Relaxed structures: NbSiC2

The amount of Bi in NbSiC2 was varied, by putting it in place of one Si atom (site 2 of 3) in cells of 36 and 24 atoms. In each cell the atoms and the lattice relaxed.

Bi substituting for Si (site 2 of 3) in NbSiC2 (P3m1), 11.1% Bi, relaxed in PBE (GPAW):
{"group": "P31m", "cell": {"a": 5.632, "c": 16.771}, "sites": [["Bi", "1a", 0, 0, 0.6676], ["C", "1a", 0, 0, 0.2109], ["C", "1a", 0, 0, 0.5165], ["C", "2b", "1/3", "2/3", 0.2098], ["C", "2b", "1/3", "2/3", 0.5458], ["C", "3c", 0, 0.3315, 0.0611], ["C", "3c", 0, 0.3926, 0.7048], ["C", "3c", 0, 0.6638, 0.3591], ["C", "3c", 0, 0.6671, 0.8832], ["Nb", "3c", 0, 0.3342, 0.8335], ["Nb", "3c", 0, 0.6565, 0.4881], ["Nb", "3c", 0, 0.6649, 0.006], ["Si", "1a", 0, 0, 0.3261], ["Si", "2b", "1/3", "2/3", 0.3249], ["Si", "2b", "1/3", "2/3", 0.6622], ["Si", "3c", 0, 0.3326, 0.1749]]}

Bi substituting for Si (site 2 of 3) in NbSiC2 (P3m1), 16.7% Bi, relaxed in PBE (GPAW):
24
Lattice="-1.6305 -2.8242 0 3.2611 0 0 0 0 35.1154" pbc="T T T"
C 1.631 -0.941 0.552
Si 1.631 -0.941 2.468
C 0 -1.883 3.058
Si 0 -1.883 4.988
C 0 0 5.55
Nb 0 0 7.723
C 0 -1.883 8.337
Bi 0 -1.883 12.105
C 1.631 -0.941 13.354
Nb 1.631 -0.941 15.422
C 0 0 16.262
Nb 0 0 18.323
C 1.631 -0.941 19.238
Si 1.631 -0.941 21.144
C 0 -1.883 21.738
Si 0 -1.883 23.665
C 0 0 24.237
Nb 0 0 26.388
C 0 -1.883 27.226
Si 0 -1.883 29.2
C 1.631 -0.941 29.707
Nb 1.631 -0.941 31.898
C 0 0 32.688
Nb 0 0 34.759
